Relaxed structures: CaZrSiGeO7

Biaxial strain was applied to CaZrSiGeO7 in the (001) plane. Positive strain is tensile. Indices refer to the conventional cell of the ordered crystal (P1). The atoms and the rest of the lattice relaxed, so that the only stress is the imposed one.

CaZrSiGeO7 (P1), relaxed in SG4 (VASP):
11
Lattice="0.6013 -5.5453 -0.0036 0.841 1.3181 5.3669 -4.7879 0.0017 0.0001" pbc="T T T"
Si -2.393 -2.723 0.371
O -1.608 -4.015 1.076
O -3.088 -1.803 1.525
O -0.508 -0.182 2.174
Ge -1.017 -4.473 2.698
Zr -3.987 -1.341 3.28
O -0.122 -3.195 3.488
O -2.939 0.465 3.65
O -2.697 -2.071 4.772
O -0.437 -0.592 4.873
Ca 1.164 -4.113 5.303

CaZrSiGeO7 (P1), -0.8% biaxial strain in the (001) plane, relaxed in HSE06 (VASP):
11
Lattice="0.6045 -5.5162 -0.0037 0.8341 1.3101 5.4024 -4.7488 0.0087 -0.0016" pbc="T T T"
Si -2.372 -2.702 0.379
O -1.597 -3.982 1.095
O -3.06 -1.786 1.527
O -0.51 -0.182 2.196
Ge -1.003 -4.443 2.7
Zr -3.951 -1.328 3.299
O -0.114 -3.184 3.497
O -2.911 0.473 3.655
O -2.671 -2.047 4.811
O -0.43 -0.6 4.909
Ca 1.176 -4.101 5.349

CaZrSiGeO7 (P1), -0.8% biaxial strain in the (001) plane, relaxed in PBEsol (VASP):
11
Lattice="0.5951 -5.4954 -0.0007 0.8356 1.3038 5.403 -4.753 0.0001 -0.0002" pbc="T T T"
Si -2.373 -2.694 0.372
O -1.585 -3.983 1.083
O -3.067 -1.777 1.53
O -0.517 -0.205 2.186
Ge -1.016 -4.436 2.717
Zr -3.954 -1.335 3.301
O -0.117 -3.174 3.523
O -2.931 0.472 3.674
O -2.676 -2.059 4.806
O -0.432 -0.579 4.896
Ca 1.157 -4.078 5.36

CaZrSiGeO7 (P1), -0.8% biaxial strain in the (001) plane, relaxed in r2SCAN (VASP):
11
Lattice="0.5955 -5.5136 0.0013 0.8305 1.3056 5.4144 -4.749 0.0008 0.0034" pbc="T T T"
Si -2.371 -2.702 0.379
O -1.599 -3.988 1.096
O -3.07 -1.785 1.523
O -0.528 -0.203 2.203
Ge -1.019 -4.446 2.718
Zr -3.953 -1.341 3.311
O -0.12 -3.19 3.522
O -2.927 0.475 3.672
O -2.668 -2.059 4.819
O -0.432 -0.599 4.925
Ca 1.169 -4.1 5.379

CaZrSiGeO7 (P1), -0.8% biaxial strain in the (001) plane, relaxed in SG4 (VASP):
11
Lattice="0.5962 -5.5004 -0.0039 0.8349 1.308 5.403 -4.7496 0.0014 -0.0004" pbc="T T T"
Si -2.372 -2.695 0.372
O -1.589 -3.984 1.083
O -3.066 -1.778 1.527
O -0.514 -0.199 2.187
Ge -1.012 -4.437 2.712
Zr -3.95 -1.333 3.299
O -0.116 -3.175 3.517
O -2.925 0.474 3.672
O -2.674 -2.055 4.805
O -0.432 -0.581 4.897
Ca 1.16 -4.082 5.355

CaZrSiGeO7 (P1), -1.6% biaxial strain in the (001) plane, relaxed in HSE06 (VASP):
11
Lattice="0.5997 -5.4717 -0.0051 0.8279 1.3012 5.4386 -4.7105 0.0086 -0.0021" pbc="T T T"
Si -2.352 -2.675 0.38
O -1.578 -3.95 1.102
O -3.039 -1.76 1.528
O -0.515 -0.198 2.209
Ge -0.997 -4.406 2.713
Zr -3.914 -1.319 3.318
O -0.109 -3.163 3.524
O -2.898 0.483 3.677
O -2.649 -2.031 4.844
O -0.424 -0.588 4.934
Ca 1.176 -4.072 5.401

CaZrSiGeO7 (P1), -1.6% biaxial strain in the (001) plane, relaxed in PBEsol (VASP):
11
Lattice="0.5903 -5.4511 -0.0017 0.8286 1.2944 5.4388 -4.7146 0.0001 -0.0001" pbc="T T T"
Si -2.352 -2.665 0.373
O -1.566 -3.949 1.091
O -3.048 -1.751 1.53
O -0.526 -0.223 2.2
Ge -1.01 -4.4 2.731
Zr -3.917 -1.328 3.32
O -0.111 -3.156 3.553
O -2.918 0.482 3.696
O -2.654 -2.042 4.838
O -0.427 -0.568 4.921
Ca 1.158 -4.049 5.412

CaZrSiGeO7 (P1), -1.6% biaxial strain in the (001) plane, relaxed in r2SCAN (VASP):
11
Lattice="0.5907 -5.4692 -0.0002 0.8234 1.2965 5.4498 -4.7107 0.0008 0.0037" pbc="T T T"
Si -2.351 -2.673 0.379
O -1.581 -3.955 1.104
O -3.053 -1.758 1.521
O -0.537 -0.221 2.217
Ge -1.014 -4.409 2.731
Zr -3.917 -1.333 3.33
O -0.114 -3.171 3.551
O -2.915 0.484 3.694
O -2.645 -2.043 4.851
O -0.426 -0.587 4.95
Ca 1.172 -4.071 5.432

CaZrSiGeO7 (P1), -1.6% biaxial strain in the (001) plane, relaxed in SG4 (VASP):
11
Lattice="0.5914 -5.456 -0.0051 0.8281 1.2987 5.4389 -4.7113 0.0014 -0.0005" pbc="T T T"
Si -2.352 -2.667 0.373
O -1.57 -3.95 1.091
O -3.047 -1.752 1.527
O -0.522 -0.217 2.201
Ge -1.007 -4.4 2.726
Zr -3.913 -1.325 3.318
O -0.11 -3.155 3.546
O -2.913 0.484 3.694
O -2.652 -2.039 4.837
O -0.426 -0.569 4.922
Ca 1.161 -4.053 5.407

CaZrSiGeO7 (P1), -2.4% biaxial strain in the (001) plane, relaxed in HSE06 (VASP):
11
Lattice="0.5948 -5.4272 -0.0071 0.8212 1.2927 5.4748 -4.6722 0.0085 -0.0022" pbc="T T T"
Si -2.332 -2.646 0.38
O -1.561 -3.917 1.11
O -3.021 -1.733 1.527
O -0.522 -0.215 2.223
Ge -0.991 -4.369 2.726
Zr -3.877 -1.311 3.338
O -0.104 -3.143 3.552
O -2.885 0.493 3.698
O -2.627 -2.013 4.877
O -0.419 -0.575 4.959
Ca 1.181 -4.044 5.453

CaZrSiGeO7 (P1), -2.4% biaxial strain in the (001) plane, relaxed in PBEsol (VASP):
11
Lattice="0.5855 -5.4068 -0.0034 0.821 1.2854 5.4741 -4.6763 0.0001 0.0006" pbc="T T T"
Si -2.332 -2.636 0.373
O -1.547 -3.914 1.1
O -3.033 -1.722 1.527
O -0.537 -0.243 2.215
Ge -1.005 -4.363 2.744
Zr -3.88 -1.32 3.338
O -0.105 -3.138 3.583
O -2.908 0.493 3.716
O -2.631 -2.025 4.869
O -0.421 -0.556 4.944
Ca 1.164 -4.022 5.465

CaZrSiGeO7 (P1), -2.4% biaxial strain in the (001) plane, relaxed in r2SCAN (VASP):
11
Lattice="0.5859 -5.4247 -0.0022 0.8147 1.2878 5.4841 -4.6724 0.0008 0.0052" pbc="T T T"
Ca 0.368 -5.332 0.001
Si -2.33 -2.642 0.38
O -1.564 -3.918 1.114
O -3.04 -1.727 1.517
O -0.549 -0.243 2.231
Ge -1.01 -4.375 2.745
Zr -3.882 -1.327 3.35
O -0.108 -3.154 3.58
O -2.906 0.494 3.714
O -2.623 -2.025 4.881
O -0.421 -0.573 4.973

CaZrSiGeO7 (P1), -2.4% biaxial strain in the (001) plane, relaxed in SG4 (VASP):
11
Lattice="0.5866 -5.4117 -0.0067 0.8206 1.2898 5.4743 -4.673 0.0014 0.0001" pbc="T T T"
Si -2.331 -2.638 0.373
O -1.551 -3.915 1.1
O -3.031 -1.724 1.524
O -0.533 -0.237 2.216
Ge -1.002 -4.364 2.74
Zr -3.876 -1.318 3.337
O -0.104 -3.137 3.576
O -2.903 0.494 3.714
O -2.629 -2.022 4.869
O -0.42 -0.557 4.946
Ca 1.167 -4.025 5.461

CaZrSiGeO7 (P1), -2.4% biaxial strain in the (001) plane, other dimensions held, relaxed in HSE06 (VASP):
11
Lattice="0.5948 -5.4272 -0.003 0.8197 1.2882 5.3664 -4.6723 0.0085 -0.0007" pbc="T T T"
Si -2.33 -2.642 0.364
O -1.572 -3.909 1.097
O -3.046 -1.709 1.467
O -0.543 -0.226 2.181
Ge -0.994 -4.377 2.697
Zr -3.885 -1.319 3.273
O -0.097 -3.152 3.505
O -2.888 0.477 3.647
O -2.606 -2.034 4.753
O -0.408 -0.567 4.867
Ca 1.203 -4.044 5.354

CaZrSiGeO7 (P1), -2.4% biaxial strain in the (001) plane, other dimensions held, relaxed in PBEsol (VASP):
11
Lattice="0.5855 -5.4068 -0.0002 0.8218 1.2823 5.3669 -4.6763 0.0001 0.0001" pbc="T T T"
Ca 0.375 -5.307 0.005
Si -2.329 -2.629 0.355
O -1.555 -3.897 1.092
O -3.07 -1.692 1.454
O -0.565 -0.262 2.175
Ge -1.005 -4.37 2.717
Zr -3.887 -1.329 3.272
O -0.093 -3.149 3.538
O -2.912 0.476 3.66
O -2.603 -2.048 4.741
O -0.408 -0.543 4.852

CaZrSiGeO7 (P1), -2.4% biaxial strain in the (001) plane, other dimensions held, relaxed in r2SCAN (VASP):
11
Lattice="0.5859 -5.4247 0.0027 0.8171 1.2831 5.3791 -4.6724 0.0008 0.0034" pbc="T T T"
Ca 0.395 -5.328 0.014
Si -2.328 -2.636 0.363
O -1.571 -3.905 1.104
O -3.07 -1.702 1.453
O -0.573 -0.26 2.191
Ge -1.009 -4.382 2.716
Zr -3.888 -1.335 3.284
O -0.097 -3.166 3.536
O -2.909 0.478 3.657
O -2.596 -2.046 4.758
O -0.407 -0.562 4.884

CaZrSiGeO7 (P1), -2.4% biaxial strain in the (001) plane, other dimensions held, relaxed in SG4 (VASP):
11
Lattice="0.5866 -5.4117 -0.0034 0.8209 1.2863 5.3668 -4.6731 0.0014 0.0001" pbc="T T T"
Ca 0.379 -5.314 0.001
Si -2.329 -2.63 0.354
O -1.557 -3.897 1.092
O -3.069 -1.693 1.452
O -0.563 -0.257 2.176
Ge -1.002 -4.371 2.713
Zr -3.884 -1.327 3.27
O -0.092 -3.15 3.532
O -2.908 0.477 3.658
O -2.601 -2.045 4.741
O -0.408 -0.543 4.853
